Relaxed structures: CeRhIn

Biaxial strain was applied to CeRhIn in the (0001) plane. Positive strain is tensile. The atoms and the rest of the lattice relaxed, so that the only stress is the imposed one.

CeRhIn (P-62m), relaxed in r2SCAN (VASP):
{"group": "P-62m", "cell": {"a": 7.576, "c": 3.941}, "sites": [["Ce", "3f", 0, 0.4126, 0], ["In", "3g", 0, 0.7484, 0.5], ["Rh", "1a", 0, 0, 0], ["Rh", "2d", "1/3", "2/3", 0.5]]}

CeRhIn (P-62m), relaxed in PBEsol (VASP):
{"group": "P-62m", "cell": {"a": 7.478, "c": 3.924}, "sites": [["Ce", "3f", 0, 0.4121, 0], ["In", "3g", 0, 0.7476, 0.5], ["Rh", "1a", 0, 0, 0], ["Rh", "2d", "1/3", "2/3", 0.5]]}

CeRhIn (P-62m), relaxed in SOGGA11 (VASP):
{"group": "P-62m", "cell": {"a": 7.573, "c": 3.965}, "sites": [["Ce", "3f", 0, 0.4144, 0], ["In", "3g", 0, 0.7478, 0.5], ["Rh", "1a", 0, 0, 0], ["Rh", "2d", "1/3", "2/3", 0.5]]}

CeRhIn (P-62m), -1.5% biaxial strain in the (0001) plane, relaxed in r2SCAN (VASP):
{"group": "P-62m", "cell": {"a": 7.462, "c": 4.029}, "sites": [["Ce", "3f", 0, 0.4136, 0], ["In", "3g", 0, 0.7502, 0.5], ["Rh", "1a", 0, 0, 0], ["Rh", "2d", "1/3", "2/3", 0.5]]}

CeRhIn (P-62m), -1.5% biaxial strain in the (0001) plane, relaxed in PBEsol (VASP):
{"group": "P-62m", "cell": {"a": 7.365, "c": 4.021}, "sites": [["Ce", "3f", 0, 0.4131, 0], ["In", "3g", 0, 0.75, 0.5], ["Rh", "1a", 0, 0, 0], ["Rh", "2d", "1/3", "2/3", 0.5]]}

CeRhIn (P-62m), -1.5% biaxial strain in the (0001) plane, relaxed in SOGGA11 (VASP):
{"group": "P-62m", "cell": {"a": 7.46, "c": 4.05}, "sites": [["Ce", "3f", 0, 0.4144, 0], ["In", "3g", 0, 0.7491, 0.5], ["Rh", "1a", 0, 0, 0], ["Rh", "2d", "1/3", "2/3", 0.5]]}

CeRhIn (P-62m), -0.75% biaxial strain in the (0001) plane, relaxed in r2SCAN (VASP):
{"group": "P-62m", "cell": {"a": 7.519, "c": 3.982}, "sites": [["Ce", "3f", 0, 0.4131, 0], ["In", "3g", 0, 0.7492, 0.5], ["Rh", "1a", 0, 0, 0], ["Rh", "2d", "1/3", "2/3", 0.5]]}

CeRhIn (P-62m), -0.75% biaxial strain in the (0001) plane, relaxed in PBEsol (VASP):
{"group": "P-62m", "cell": {"a": 7.421, "c": 3.971}, "sites": [["Ce", "3f", 0, 0.4126, 0], ["In", "3g", 0, 0.7488, 0.5], ["Rh", "1a", 0, 0, 0], ["Rh", "2d", "1/3", "2/3", 0.5]]}

CeRhIn (P-62m), -0.75% biaxial strain in the (0001) plane, relaxed in SOGGA11 (VASP):
{"group": "P-62m", "cell": {"a": 7.517, "c": 4.006}, "sites": [["Ce", "3f", 0, 0.4145, 0], ["In", "3g", 0, 0.7484, 0.5], ["Rh", "1a", 0, 0, 0], ["Rh", "2d", "1/3", "2/3", 0.5]]}

CeRhIn (P-62m), +0.75% biaxial strain in the (0001) plane, relaxed in r2SCAN (VASP):
{"group": "P-62m", "cell": {"a": 7.632, "c": 3.903}, "sites": [["Ce", "3f", 0, 0.4121, 0], ["In", "3g", 0, 0.7477, 0.5], ["Rh", "1a", 0, 0, 0], ["Rh", "2d", "1/3", "2/3", 0.5]]}

CeRhIn (P-62m), +0.75% biaxial strain in the (0001) plane, relaxed in PBEsol (VASP):
{"group": "P-62m", "cell": {"a": 7.534, "c": 3.882}, "sites": [["Ce", "3f", 0, 0.4114, 0], ["In", "3g", 0, 0.7467, 0.5], ["Rh", "1a", 0, 0, 0], ["Rh", "2d", "1/3", "2/3", 0.5]]}

CeRhIn (P-62m), +0.75% biaxial strain in the (0001) plane, relaxed in SOGGA11 (VASP):
{"group": "P-62m", "cell": {"a": 7.63, "c": 3.927}, "sites": [["Ce", "3f", 0, 0.4144, 0], ["In", "3g", 0, 0.7473, 0.5], ["Rh", "1a", 0, 0, 0], ["Rh", "2d", "1/3", "2/3", 0.5]]}

CeRhIn (P-62m), +1.5% biaxial strain in the (0001) plane, relaxed in r2SCAN (VASP):
{"group": "P-62m", "cell": {"a": 7.689, "c": 3.865}, "sites": [["Ce", "3f", 0, 0.4118, 0], ["In", "3g", 0, 0.747, 0.5], ["Rh", "1a", 0, 0, 0], ["Rh", "2d", "1/3", "2/3", 0.5]]}

CeRhIn (P-62m), +1.5% biaxial strain in the (0001) plane, relaxed in PBEsol (VASP):
{"group": "P-62m", "cell": {"a": 7.59, "c": 3.841}, "sites": [["Ce", "3f", 0, 0.4108, 0], ["In", "3g", 0, 0.7458, 0.5], ["Rh", "1a", 0, 0, 0], ["Rh", "2d", "1/3", "2/3", 0.5]]}

CeRhIn (P-62m), +1.5% biaxial strain in the (0001) plane, relaxed in SOGGA11 (VASP):
{"group": "P-62m", "cell": {"a": 7.687, "c": 3.89}, "sites": [["Ce", "3f", 0, 0.4144, 0], ["In", "3g", 0, 0.7468, 0.5], ["Rh", "1a", 0, 0, 0], ["Rh", "2d", "1/3", "2/3", 0.5]]}

CeRhIn (P-62m), +1.5% biaxial strain in the (0001) plane, other dimensions held, relaxed in r2SCAN (VASP):
{"group": "P-62m", "cell": {"a": 7.689, "c": 3.941}, "sites": [["Ce", "3f", 0, 0.4124, 0], ["In", "3g", 0, 0.7482, 0.5], ["Rh", "1a", 0, 0, 0], ["Rh", "2d", "1/3", "2/3", 0.5]]}

CeRhIn (P-62m), +1.5% biaxial strain in the (0001) plane, other dimensions held, relaxed in PBEsol (VASP):
{"group": "P-62m", "cell": {"a": 7.59, "c": 3.924}, "sites": [["Ce", "3f", 0, 0.4117, 0], ["In", "3g", 0, 0.7473, 0.5], ["Rh", "1a", 0, 0, 0], ["Rh", "2d", "1/3", "2/3", 0.5]]}

CeRhIn (P-62m), +1.5% biaxial strain in the (0001) plane, other dimensions held, relaxed in SOGGA11 (VASP):
{"group": "P-62m", "cell": {"a": 7.687, "c": 3.965}, "sites": [["Ce", "3f", 0, 0.4147, 0], ["In", "3g", 0, 0.748, 0.5], ["Rh", "1a", 0, 0, 0], ["Rh", "2d", "1/3", "2/3", 0.5]]}
